Orthorhombic CaHAs from first principles

This crystal was modelled from SrHN (Pnma) by replacing Sr by Ca, then replacing N by As.

We optimised the atoms and lattice with plane-wave r2SCAN in our DFT code, keeping the symmetry. We then ran the hybrid HSE06 (our DFT code) on the result. For comparison we relaxed it with PBEsol (our DFT code) and the machine-learned potential PET-MAD-S 1.6.

Computing times, on virtual CPUs of a shared AMD EPYC server
Method | k-points | One run
r2SCAN (our DFT code) | 3×6×4 | 50 s on 1 CPU
PBEsol (our DFT code) | 3×6×4 | 26 s on 1 CPU
TASK (VASP) | 3×6×4 | not given
HSE06 (our DFT code) | 2×3×2 | 43 s on 1 CPU
DD-r2SCANH (our DFT code) | 2×3×2 | 44 s on 1 CPU
PET-MAD-S 1.6 | n/a | under 1 s on 1 CPU
One run is the wall time to compute the 12-atom cell from scratch, at fixed geometry with those k-points, plus any analysis of its bands, orbitals and charges, which differs between methods. One run of DD-r2SCANH (our DFT code) leaves out the run for its permittivity.

{"space_group": "Pnma (No. 62)", "abc_angstrom": [8.176, 4.559, 6.149], "angles": [90, 90, 90], "sites": [["H", "4c", 0.0288, 0.75, 0.3947], ["As", "4c", 0.1323, 0.25, 0.7344], ["Ca", "4c", 0.1212, 0.25, 0.2252]]}

Ca has 3 H at 2.62 to 2.64 Å.

Property | Method and value
Band gap (eV) | r2SCAN gives 0.85, HSE06 gives 1.25, PBEsol gives 0.35
Formation energy (eV/atom) | r2SCAN gives −0.820, PBEsol gives −0.701, PET-MAD-S 1.6 gives −0.816
Volume per atom (Å³) | r2SCAN gives 19.10, PBEsol gives 18.27, PET-MAD-S 1.6 gives 18.99
Bulk modulus (GPa) | PBEsol gives 43, PET-MAD-S 1.6 gives 45
Harmonic-mean electron mass (m_e) | PBEsol gives 0.462
Harmonic-mean hole mass (m_e) | r2SCAN gives 0.30, PBEsol gives 0.25
Shear modulus (GPa) | PBEsol gives 26, PET-MAD-S 1.6 gives 28
Debye temperature from elasticity (K) | PBEsol gives 341, PET-MAD-S 1.6 gives 355
Highest TO phonon at Γ (cm⁻¹) | r2SCAN gives 2033, PBEsol gives 1884, PET-MAD-S 1.6 gives 2114

In r2SCAN the valence edge is mainly As p; the conduction edge is mainly Ca d and As p. r2SCAN+D4 in our DFT code has no result, as its dispersion term jumps near this geometry.

At 0 K, r2SCAN finds no imaginary vibration at the zone centre.